Orthorhombic Re2Ag from first principles

This crystal was derived from Mo2Ag (Cmmm; itself made from Mo by substitution) by replacing Mo by Re.

The geometry is from r2SCAN (our DFT code, 500 eV cutoff) under symmetry constraints. Values from PBE (our DFT code) and the machine-learned potential PET-MAD-S 1.6 follow a separate relaxation.

Computing times, on virtual CPUs of a shared Intel Xeon (Granite Rapids) server
Method | k-points | One run
r2SCAN (our DFT code) | 10×9×10 | 5.5 min on 1 CPU
r2SCAN (VASP) | 10×9×10 | not given
PBE (our DFT code) | 10×9×10 | 3.2 min on 1 CPU
TPSS (VASP) | 10×9×10 | not given
PET-MAD-S 1.6 | n/a | under 1 s on 1 CPU
One run is the wall time to compute the 6-atom cell from scratch, at fixed geometry with those k-points, plus any analysis of its bands, orbitals and charges, which differs between methods.

A machine-learned potential finds that this structure, once disturbed, distorts and gains at least 24 meV per atom. The density of states is a broadened average over interpolated bands, and can be 20% or more from the value at the Fermi level itself.

The crystal is orthorhombic (Cmmm). Its primitive cell in extended XYZ format, in Å:
6
Lattice="3.9116 0 0 0 0 4.0391 1.9558 -5.7739 0" pbc="T T T"
Re 0 0 0
Re 1.956 0 2.02
Re 1.956 -3.969 2.02
Re 3.912 -1.805 2.02
Ag 3.912 -3.853 0
Ag 1.956 -1.921 0

Property | r2SCAN | PBE | PET-MAD-S 1.6
Formation energy (eV/atom) | 0.663 | 0.637 | 0.736
Volume per atom (Å³) | 15.20 | 15.52 | 15.46
Bulk modulus (GPa) | n/a | n/a | 260
Density of states at E_F (states/eV per atom) | 0.83 | 0.92 | n/a
Highest phonon at Γ (cm⁻¹) | n/a | 201 | 217

It has no band gap in r2SCAN, and the states at the Fermi level are mainly Re d.

At 0 K, PBE finds almost no stiffness against one strain. In r2SCAN it is unstable against its elements.